Relaxed structures: BaTiSe3

Shear strain was applied to BaTiSe3 between [0001] and [11-20]. The strain is the decrease of the right angle between them, in hundredths of a radian. Indices refer to the conventional cell of the ordered crystal (P3m1). Only the atoms relaxed in the strained cells.

BaTiSe3 (P3m1), relaxed in PBEsol (VASP):
{"group": "P3m1", "cell": {"a": 4.523, "c": 7.372}, "sites": [["Ba", "1b", "1/3", "2/3", 0.8148], ["Se", "1a", 0, 0, 0.5797], ["Se", "1b", "1/3", "2/3", 0.2732], ["Se", "1c", "2/3", "1/3", 0.0787], ["Ti", "1a", 0, 0, 0.2536]]}

BaTiSe3 (P3m1), relaxed in WC (GPAW):
{"group": "P3m1", "cell": {"a": 4.527, "c": 7.405}, "sites": [["Ba", "1b", "1/3", "2/3", 0.8149], ["Se", "1a", 0, 0, 0.5787], ["Se", "1b", "1/3", "2/3", 0.2737], ["Se", "1c", "2/3", "1/3", 0.079], ["Ti", "1a", 0, 0, 0.2538]]}

BaTiSe3 (P3m1), relaxed in MS2 (VASP):
{"group": "P3m1", "cell": {"a": 4.566, "c": 7.424}, "sites": [["Ba", "1b", "1/3", "2/3", 0.8138], ["Se", "1a", 0, 0, 0.5804], ["Se", "1b", "1/3", "2/3", 0.2717], ["Se", "1c", "2/3", "1/3", 0.0805], ["Ti", "1a", 0, 0, 0.2536]]}

BaTiSe3 (P3m1), relaxed in optB88-vdW (CP2K):
{"group": "P3m1", "cell": {"a": 4.592, "c": 7.543}, "sites": [["Ba", "1b", "1/3", "2/3", 0.8133], ["Se", "1a", 0, 0, 0.5797], ["Se", "1b", "1/3", "2/3", 0.2776], ["Se", "1c", "2/3", "1/3", 0.0723], ["Ti", "1a", 0, 0, 0.2571]]}

BaTiSe3 (P3m1), +1.5% shear strain between [0001] and [11-20], relaxed in PBEsol (VASP):
5
Lattice="0.017 2.2616 -3.9172 0.017 2.2616 3.9172 7.3716 0.0553 0" pbc="T T T"
Ti 1.887 2.273 -1.306
Se 4.29 2.303 -1.306
Ba 6.006 0.047 0
Se 2.048 4.531 0
Se 0.597 2.265 1.306

BaTiSe3 (P3m1), +1.5% shear strain between [0001] and [11-20], relaxed in optB88-vdW (CP2K):
5
Lattice="0.0174 2.2955 -3.976 0.0174 2.2955 3.976 7.544 0.0561 0" pbc="T T T"
Ti 1.957 2.31 -1.325
Se 4.39 2.336 -1.326
Ba 6.136 0.046 0
Se 2.129 4.6 0
Se 0.562 2.297 1.326

BaTiSe3 (P3m1), +3% shear strain between [0001] and [11-20], relaxed in PBEsol (VASP):
5
Lattice="0.0339 2.2616 -3.9172 0.0339 2.2616 3.9172 7.3716 0.1106 0" pbc="T T T"
Ti 1.904 2.284 -1.305
Se 4.307 2.344 -1.308
Ba 6.006 0.094 -0.001
Se 2.081 4.539 0.001
Se 0.615 2.269 1.307

BaTiSe3 (P3m1), +3% shear strain between [0001] and [11-20], relaxed in optB88-vdW (CP2K):
5
Lattice="0.0347 2.2955 -3.976 0.0347 2.2955 3.976 7.544 0.1123 0" pbc="T T T"
Ti 1.974 2.324 -1.325
Se 4.408 2.376 -1.327
Ba 6.136 0.093 0
Se 2.163 4.609 0.001
Se 0.58 2.299 1.327

BaTiSe3 (P3m1), +4.5% shear strain between [0001] and [11-20], relaxed in PBEsol (VASP):
5
Lattice="0.0509 2.2616 -3.9172 0.0509 2.2616 3.9172 7.3716 0.1659 0" pbc="T T T"
Ti 1.921 2.295 -1.305
Se 4.324 2.385 -1.311
Ba 6.005 0.141 -0.001
Se 2.115 4.546 0.002
Se 0.632 2.272 1.308

BaTiSe3 (P3m1), +4.5% shear strain between [0001] and [11-20], relaxed in WC (GPAW):
5
Lattice="0.0511 2.2638 -3.9209 0.0511 2.2638 3.9209 7.4039 0.1661 0" pbc="T T T"
Ti 1.931 2.297 -1.306
Se 4.336 2.389 -1.312
Ba 6.033 0.142 -0.001
Se 2.128 4.55 0.003
Se 0.637 2.273 1.309

BaTiSe3 (P3m1), +4.5% shear strain between [0001] and [11-20], relaxed in MS2 (VASP):
5
Lattice="0.0512 2.283 -3.9542 0.0512 2.283 3.9542 7.4237 0.1675 0" pbc="T T T"
Ti 1.935 2.322 -1.319
Se 4.36 2.403 -1.322
Ba 6.041 0.139 0
Se 2.118 4.591 0.002
Se 0.649 2.294 1.321

BaTiSe3 (P3m1), +4.5% shear strain between [0001] and [11-20], relaxed in optB88-vdW (CP2K):
5
Lattice="0.0521 2.2955 -3.976 0.0521 2.2955 3.976 7.544 0.1684 0" pbc="T T T"
Ti 1.992 2.338 -1.325
Se 4.425 2.417 -1.33
Ba 6.136 0.139 -0.001
Se 2.197 4.618 0.002
Se 0.597 2.301 1.328
